Relaxed structures: Pb2Se2VO8Cl

Hydrostatic pressure was applied to Pb2Se2VO8Cl. The atoms and the lattice relaxed at each pressure.

Pb2Se2VO8Cl (P21), relaxed in LDA (CP2K):
{"group": "P2_1", "cell": {"a": 8.159, "b": 5.217, "c": 10.432, "beta": 111.4}, "sites": [["Cl", "2a", 0.1229, 0.5025, 0.4551], ["O", "2a", 0.0891, 0.9724, 0.2612], ["O", "2a", 0.1304, 0.8133, 0.8849], ["O", "2a", 0.1868, 0.3035, 0.9435], ["O", "2a", 0.3241, 0.9274, 0.1227], ["O", "2a", 0.3398, 0.1048, 0.7854], ["O", "2a", 0.4235, 0.278, 0.3298], ["O", "2a", 0.441, 0.7868, 0.376], ["O", "2a", 0.4664, 0.7122, 0.9553], ["Pb", "2a", 0.1788, 0.5518, 0.1903], ["Pb", "2a", 0.2979, 0.0141, 0.5101], ["Se", "2a", 0.1306, 0.5247, 0.8025], ["Se", "2a", 0.4965, 0.0077, 0.2719], ["V", "2a", 0.3514, 0.0373, 0.9417]]}

Pb2Se2VO8Cl (P21), at 2 GPa, relaxed in r2SCAN (VASP):
{"group": "P2_1", "cell": {"a": 8.23, "b": 5.261, "c": 10.545, "beta": 111.34}, "sites": [["Cl", "2a", 0.1125, 0.5006, 0.4462], ["O", "2a", 0.0885, 0.9764, 0.2591], ["O", "2a", 0.1309, 0.8023, 0.8922], ["O", "2a", 0.1836, 0.3046, 0.9375], ["O", "2a", 0.3251, 0.9442, 0.1261], ["O", "2a", 0.3335, 0.0818, 0.783], ["O", "2a", 0.4205, 0.276, 0.3329], ["O", "2a", 0.4426, 0.7899, 0.3736], ["O", "2a", 0.4696, 0.7151, 0.9645], ["Pb", "2a", 0.1778, 0.5533, 0.185], ["Pb", "2a", 0.2921, 0.0165, 0.5097], ["Se", "2a", 0.1273, 0.5274, 0.8031], ["Se", "2a", 0.4931, 0.014, 0.2745], ["V", "2a", 0.3502, 0.0344, 0.941]]}

Pb2Se2VO8Cl (P21), at 2 GPa, relaxed in PBEsol (VASP):
{"group": "P2_1", "cell": {"a": 8.154, "b": 5.245, "c": 10.438, "beta": 111.0}, "sites": [["Cl", "2a", 0.1183, 0.5005, 0.4557], ["O", "2a", 0.0864, 0.9725, 0.2631], ["O", "2a", 0.1286, 0.8096, 0.8878], ["O", "2a", 0.1848, 0.3075, 0.9431], ["O", "2a", 0.3231, 0.9338, 0.1245], ["O", "2a", 0.3352, 0.099, 0.7838], ["O", "2a", 0.4218, 0.2762, 0.3311], ["O", "2a", 0.4416, 0.7864, 0.3761], ["O", "2a", 0.4672, 0.7142, 0.9583], ["Pb", "2a", 0.1775, 0.5497, 0.1893], ["Pb", "2a", 0.2914, 0.0133, 0.5124], ["Se", "2a", 0.1319, 0.5269, 0.8033], ["Se", "2a", 0.495, 0.0083, 0.2738], ["V", "2a", 0.3503, 0.0385, 0.9426]]}

Pb2Se2VO8Cl (P21), at 2 GPa, relaxed in LDA (CP2K):
{"group": "P2_1", "cell": {"a": 8.031, "b": 5.187, "c": 10.283, "beta": 110.99}, "sites": [["Cl", "2a", 0.1153, 0.5006, 0.4557], ["O", "2a", 0.0915, 0.9732, 0.2625], ["O", "2a", 0.1278, 0.8147, 0.8857], ["O", "2a", 0.185, 0.3053, 0.9456], ["O", "2a", 0.324, 0.9265, 0.1236], ["O", "2a", 0.3383, 0.1084, 0.7839], ["O", "2a", 0.4253, 0.2814, 0.3292], ["O", "2a", 0.4438, 0.7877, 0.3796], ["O", "2a", 0.4642, 0.7101, 0.9531], ["Pb", "2a", 0.1797, 0.5476, 0.1884], ["Pb", "2a", 0.2925, 0.0121, 0.5131], ["Se", "2a", 0.1302, 0.5252, 0.8018], ["Se", "2a", 0.4999, 0.0074, 0.2736], ["V", "2a", 0.3502, 0.0363, 0.9424]]}

Pb2Se2VO8Cl (P21), at 4 GPa, relaxed in r2SCAN (VASP):
{"group": "P2_1", "cell": {"a": 8.117, "b": 5.229, "c": 10.423, "beta": 111.0}, "sites": [["Cl", "2a", 0.1074, 0.4989, 0.4464], ["O", "2a", 0.0902, 0.9765, 0.2606], ["O", "2a", 0.1286, 0.8047, 0.8919], ["O", "2a", 0.1825, 0.3067, 0.9389], ["O", "2a", 0.3245, 0.9439, 0.1264], ["O", "2a", 0.3336, 0.0865, 0.7819], ["O", "2a", 0.4211, 0.2776, 0.3334], ["O", "2a", 0.4438, 0.7889, 0.3757], ["O", "2a", 0.4673, 0.7134, 0.9622], ["Pb", "2a", 0.1787, 0.5496, 0.1836], ["Pb", "2a", 0.2885, 0.0143, 0.512], ["Se", "2a", 0.1272, 0.5282, 0.8022], ["Se", "2a", 0.4952, 0.0135, 0.2757], ["V", "2a", 0.3495, 0.0339, 0.9413]]}

Pb2Se2VO8Cl (P21), at 4 GPa, relaxed in PBEsol (VASP):
{"group": "P2_1", "cell": {"a": 8.038, "b": 5.215, "c": 10.311, "beta": 110.64}, "sites": [["Cl", "2a", 0.1129, 0.4986, 0.4559], ["O", "2a", 0.0881, 0.9727, 0.2644], ["O", "2a", 0.1266, 0.8114, 0.8878], ["O", "2a", 0.1834, 0.3092, 0.9444], ["O", "2a", 0.3225, 0.934, 0.125], ["O", "2a", 0.3351, 0.1037, 0.7827], ["O", "2a", 0.422, 0.2776, 0.332], ["O", "2a", 0.4427, 0.7852, 0.3781], ["O", "2a", 0.465, 0.7125, 0.9559], ["Pb", "2a", 0.1784, 0.5468, 0.1878], ["Pb", "2a", 0.2875, 0.0115, 0.5145], ["Se", "2a", 0.132, 0.5274, 0.8024], ["Se", "2a", 0.4973, 0.0081, 0.2753], ["V", "2a", 0.3495, 0.0377, 0.9429]]}

Pb2Se2VO8Cl (P21), at 4 GPa, relaxed in LDA (CP2K):
{"group": "P2_1", "cell": {"a": 7.937, "b": 5.16, "c": 10.173, "beta": 110.73}, "sites": [["Cl", "2a", 0.1118, 0.4986, 0.4562], ["O", "2a", 0.0929, 0.9734, 0.2644], ["O", "2a", 0.1263, 0.8163, 0.8849], ["O", "2a", 0.1833, 0.3065, 0.9462], ["O", "2a", 0.323, 0.9265, 0.1236], ["O", "2a", 0.3387, 0.1134, 0.7827], ["O", "2a", 0.424, 0.282, 0.3297], ["O", "2a", 0.4443, 0.7862, 0.3811], ["O", "2a", 0.4627, 0.7094, 0.951], ["Pb", "2a", 0.1796, 0.5453, 0.187], ["Pb", "2a", 0.2899, 0.0106, 0.5148], ["Se", "2a", 0.1304, 0.5253, 0.8003], ["Se", "2a", 0.4989, 0.5074, 0.7253], ["V", "2a", 0.3496, 0.0357, 0.9424]]}

Pb2Se2VO8Cl (P21), at 6 GPa, relaxed in r2SCAN (VASP):
{"group": "P2_1", "cell": {"a": 8.027, "b": 5.2, "c": 10.32, "beta": 110.73}, "sites": [["Cl", "2a", 0.104, 0.4971, 0.4462], ["O", "2a", 0.0917, 0.9764, 0.2618], ["O", "2a", 0.1269, 0.8069, 0.8913], ["O", "2a", 0.1818, 0.3084, 0.9397], ["O", "2a", 0.3237, 0.9446, 0.1265], ["O", "2a", 0.3342, 0.091, 0.7809], ["O", "2a", 0.4209, 0.2781, 0.3345], ["O", "2a", 0.4444, 0.7871, 0.3768], ["O", "2a", 0.4651, 0.7118, 0.9602], ["Pb", "2a", 0.1794, 0.547, 0.1826], ["Pb", "2a", 0.2861, 0.0125, 0.5134], ["Se", "2a", 0.1272, 0.5288, 0.8009], ["Se", "2a", 0.4966, 0.0132, 0.2766], ["V", "2a", 0.3491, 0.0336, 0.9414]]}

Pb2Se2VO8Cl (P21), at 6 GPa, relaxed in PBEsol (VASP):
{"group": "P2_1", "cell": {"a": 7.948, "b": 5.187, "c": 10.207, "beta": 110.37}, "sites": [["Cl", "2a", 0.1098, 0.4967, 0.4559], ["O", "2a", 0.0894, 0.9726, 0.2657], ["O", "2a", 0.1253, 0.8131, 0.8873], ["O", "2a", 0.1823, 0.3103, 0.945], ["O", "2a", 0.3216, 0.9351, 0.1252], ["O", "2a", 0.3357, 0.1086, 0.7817], ["O", "2a", 0.4211, 0.278, 0.3333], ["O", "2a", 0.4432, 0.7833, 0.3793], ["O", "2a", 0.463, 0.7111, 0.9538], ["Pb", "2a", 0.1787, 0.545, 0.1865], ["Pb", "2a", 0.2851, 0.0098, 0.5159], ["Se", "2a", 0.1322, 0.5276, 0.8011], ["Se", "2a", 0.4986, 0.0084, 0.2764], ["V", "2a", 0.3491, 0.0369, 0.9429]]}

Pb2Se2VO8Cl (P21), at 6 GPa, relaxed in LDA (CP2K):
{"group": "P2_1", "cell": {"a": 7.859, "b": 5.136, "c": 10.078, "beta": 110.51}, "sites": [["Cl", "2a", 0.1094, 0.497, 0.4563], ["O", "2a", 0.0942, 0.9734, 0.2657], ["O", "2a", 0.125, 0.8173, 0.8845], ["O", "2a", 0.182, 0.3072, 0.9466], ["O", "2a", 0.3221, 0.9276, 0.1238], ["O", "2a", 0.3389, 0.117, 0.7817], ["O", "2a", 0.4229, 0.2826, 0.3307], ["O", "2a", 0.4448, 0.785, 0.3822], ["O", "2a", 0.461, 0.7082, 0.9492], ["Pb", "2a", 0.1796, 0.5438, 0.1858], ["Pb", "2a", 0.2879, 0.0094, 0.5161], ["Se", "2a", 0.1305, 0.5252, 0.7989], ["Se", "2a", 0.4978, 0.5079, 0.7242], ["V", "2a", 0.3491, 0.0347, 0.9424]]}
